Relaxed structures: HfSSe

Sheets with different numbers of (0001) layers were taken from layered HfSSe, stacked as in the bulk. Indices refer to the conventional cell of the ordered crystal (P-3m1). Each sheet stands free in vacuum, and its atoms and in-plane lattice relaxed.

HfSSe (P-3m1), relaxed in PBE+D3(BJ):
{"group": "P-3m1", "cell": {"a": 3.664, "c": 11.857}, "sites": [["Hf", "2c", 0, 0, 0.261], ["S", "2d", "1/3", "2/3", 0.6207], ["Se", "2d", "1/3", "2/3", 0.1232]]}

A sheet of HfSSe (P-3m1), 1 layer, relaxed in PBE+D3(BJ):
3
Lattice="3.6761 0 0 -1.8381 3.1836 0 0 0 16.031" pbc="T T F"
Se 0 2.122 6.497
Hf 0 0 8.132
S 1.838 1.061 9.532

A sheet of HfSSe (P-3m1), 2 layers, relaxed in PBE+D3(BJ):
6
Lattice="3.6698 0 0 -1.8349 3.1782 0 0 0 21.9227" pbc="T T F"
Se 0 2.119 6.482
Hf 0 0 8.118
S 1.835 1.059 9.518
S 0 2.119 12.405
Hf 0 0 13.805
Se 1.835 1.059 15.441

A sheet of HfSSe (P-3m1), 3 layers, relaxed in PBE+D3(BJ):
9
Lattice="3.6679 0 0 -1.8339 3.1765 0 0 0 27.8705" pbc="T T F"
Se 0 2.118 6.48
Hf 0 0 8.117
S 1.834 1.059 9.518
S 0 2.118 12.39
Hf 0 0 13.791
Se 1.834 1.059 15.423
Se 0 2.118 18.352
Hf 0 0 19.985
S 1.834 1.059 21.391

A sheet of HfSSe (P-3m1), 4 layers, relaxed in PBE+D3(BJ):
12
Lattice="3.667 0 0 -1.8335 3.1757 0 0 0 33.7621" pbc="T T F"
Se 0 2.117 6.488
Hf 0 0 8.125
S 1.834 1.059 9.527
S 0 2.117 12.393
Hf 0 0 13.795
Se 1.834 1.059 15.427
Se 0 2.117 18.336
Hf 0 0 19.967
S 1.834 1.059 21.369
S 0 2.117 24.235
Hf 0 0 25.637
Se 1.834 1.059 27.274
